Relaxed structures: Hf5Ge3

In Hf5Ge3, one Ge atom in 12 was replaced by Al or Sb. All runs used one cell of 32 atoms, in which the atoms and the lattice relaxed.

Hf5Ge3 (P63/mcm), relaxed in HSE12s:
{"group": "P6_3/mcm", "cell": {"a": 7.972, "c": 5.553}, "sites": [["Ge", "6g", 0, 0.3898, 0.75], ["Hf", "4d", "1/3", "2/3", 0], ["Hf", "6g", 0, 0.2531, 0.25]]}

Al substituting for Ge in Hf5Ge3 (P63/mcm), 1 in 12, relaxed in r2SCAN:
{"group": "Amm2", "cell": {"a": 11.082, "b": 13.807, "c": 7.963}, "sites": [["Al", "2b", 0.5, 0, 0.6048], ["Ge", "2a", 0, 0, 0.6112], ["Ge", "4c", 0.2552, 0, 0.3925], ["Ge", "4d", 0, 0.1947, 0.1947], ["Ge", "4e", 0.5, 0.1944, 0.1941], ["Ge", "8f", 0.2488, 0.1945, 0.8054], ["Hf", "2a", 0, 0, 0.2531], ["Hf", "2b", 0.5, 0, 0.2477], ["Hf", "4c", 0.2498, 0, 0.7503], ["Hf", "4d", 0, 0.1266, 0.8738], ["Hf", "4e", 0.5, 0.1253, 0.8731], ["Hf", "8f", 0.1245, 0.1662, 0.4997], ["Hf", "8f", 0.2482, 0.1261, 0.127], ["Hf", "8f", 0.3745, 0.1685, 0.4994]]}

Al substituting for Ge in Hf5Ge3 (P63/mcm), 1 in 12, relaxed in PBEsol:
{"group": "Amm2", "cell": {"a": 10.994, "b": 13.722, "c": 7.911}, "sites": [["Al", "2b", 0.5, 0, 0.6043], ["Ge", "2a", 0, 0, 0.6101], ["Ge", "4c", 0.2549, 0, 0.3932], ["Ge", "4d", 0, 0.1952, 0.1951], ["Ge", "4e", 0.5, 0.1949, 0.1948], ["Ge", "8f", 0.2489, 0.1949, 0.8049], ["Hf", "2a", 0, 0, 0.2521], ["Hf", "2b", 0.5, 0, 0.2462], ["Hf", "4c", 0.2493, 0, 0.7514], ["Hf", "4d", 0, 0.1261, 0.8742], ["Hf", "4e", 0.5, 0.1252, 0.8739], ["Hf", "8f", 0.1246, 0.1662, 0.4997], ["Hf", "8f", 0.2484, 0.1257, 0.1265], ["Hf", "8f", 0.3746, 0.1685, 0.4994]]}

Al substituting for Ge in Hf5Ge3 (P63/mcm), 1 in 12, relaxed in HSE06:
{"group": "Amm2", "cell": {"a": 11.107, "b": 13.822, "c": 7.975}, "sites": [["Al", "2b", 0.5, 0, 0.6052], ["Ge", "2a", 0, 0, 0.6108], ["Ge", "4c", 0.2547, 0, 0.3926], ["Ge", "4d", 0, 0.195, 0.195], ["Ge", "4e", 0.5, 0.1946, 0.1944], ["Ge", "8f", 0.2489, 0.1947, 0.8051], ["Hf", "2a", 0, 0, 0.2535], ["Hf", "2b", 0.5, 0, 0.2487], ["Hf", "4c", 0.2495, 0, 0.75], ["Hf", "4d", 0, 0.1266, 0.8738], ["Hf", "4e", 0.5, 0.1255, 0.8732], ["Hf", "8f", 0.1244, 0.1663, 0.4997], ["Hf", "8f", 0.2483, 0.1263, 0.1269], ["Hf", "8f", 0.3745, 0.1684, 0.4992]]}

Sb substituting for Ge in Hf5Ge3 (P63/mcm), 1 in 12, relaxed in r2SCAN:
{"group": "Amm2", "cell": {"a": 11.096, "b": 13.881, "c": 7.976}, "sites": [["Ge", "2a", 0, 0, 0.6101], ["Ge", "4c", 0.2498, 0, 0.3887], ["Ge", "4d", 0, 0.1943, 0.1938], ["Ge", "4e", 0.5, 0.195, 0.1968], ["Ge", "8f", 0.249, 0.194, 0.8053], ["Hf", "2a", 0, 0, 0.2515], ["Hf", "2b", 0.5, 0, 0.2422], ["Hf", "4c", 0.2442, 0, 0.7492], ["Hf", "4d", 0, 0.1272, 0.8726], ["Hf", "4e", 0.5, 0.131, 0.8798], ["Hf", "8f", 0.1246, 0.1665, 0.4994], ["Hf", "8f", 0.2499, 0.1273, 0.1275], ["Hf", "8f", 0.3735, 0.1698, 0.4986], ["Sb", "2b", 0.5, 0, 0.6108]]}

Sb substituting for Ge in Hf5Ge3 (P63/mcm), 1 in 12, relaxed in PBEsol:
{"group": "Amm2", "cell": {"a": 11.007, "b": 13.792, "c": 7.925}, "sites": [["Ge", "2a", 0, 0, 0.6091], ["Ge", "4c", 0.2499, 0, 0.3898], ["Ge", "4d", 0, 0.1948, 0.1943], ["Ge", "4e", 0.5, 0.1955, 0.1973], ["Ge", "8f", 0.2489, 0.1944, 0.8048], ["Hf", "2a", 0, 0, 0.2505], ["Hf", "2b", 0.5, 0, 0.2411], ["Hf", "4c", 0.2442, 0, 0.7504], ["Hf", "4d", 0, 0.1266, 0.8731], ["Hf", "4e", 0.5, 0.1304, 0.8801], ["Hf", "8f", 0.1245, 0.1664, 0.4995], ["Hf", "8f", 0.2499, 0.1268, 0.127], ["Hf", "8f", 0.3734, 0.1698, 0.4986], ["Sb", "2b", 0.5, 0, 0.6098]]}

Sb substituting for Ge in Hf5Ge3 (P63/mcm), 1 in 12, relaxed in HSE12s:
{"group": "Amm2", "cell": {"a": 11.133, "b": 13.898, "c": 7.99}, "sites": [["Ge", "2a", 0, 0, 0.6097], ["Ge", "4c", 0.2498, 0, 0.3892], ["Ge", "4d", 0, 0.1946, 0.1942], ["Ge", "4e", 0.5, 0.1952, 0.1968], ["Ge", "8f", 0.249, 0.1943, 0.8051], ["Hf", "2a", 0, 0, 0.2519], ["Hf", "2b", 0.5, 0, 0.2431], ["Hf", "4c", 0.2448, 0, 0.7488], ["Hf", "4d", 0, 0.1272, 0.8727], ["Hf", "4e", 0.5, 0.1309, 0.8794], ["Hf", "8f", 0.1247, 0.1665, 0.4995], ["Hf", "8f", 0.25, 0.1273, 0.1274], ["Hf", "8f", 0.3736, 0.1696, 0.4987], ["Sb", "2b", 0.5, 0, 0.6103]]}

Sb substituting for Ge in Hf5Ge3 (P63/mcm), 1 in 12, relaxed in HSE06:
{"group": "Amm2", "cell": {"a": 11.12, "b": 13.892, "c": 7.987}, "sites": [["Ge", "2a", 0, 0, 0.6098], ["Ge", "4c", 0.2498, 0, 0.3892], ["Ge", "4d", 0, 0.1946, 0.1941], ["Ge", "4e", 0.5, 0.1952, 0.1968], ["Ge", "8f", 0.249, 0.1943, 0.8051], ["Hf", "2a", 0, 0, 0.252], ["Hf", "2b", 0.5, 0, 0.243], ["Hf", "4c", 0.2446, 0, 0.7487], ["Hf", "4d", 0, 0.1273, 0.8727], ["Hf", "4e", 0.5, 0.1309, 0.8794], ["Hf", "8f", 0.1247, 0.1665, 0.4995], ["Hf", "8f", 0.25, 0.1273, 0.1275], ["Hf", "8f", 0.3736, 0.1696, 0.4987], ["Sb", "2b", 0.5, 0, 0.6104]]}
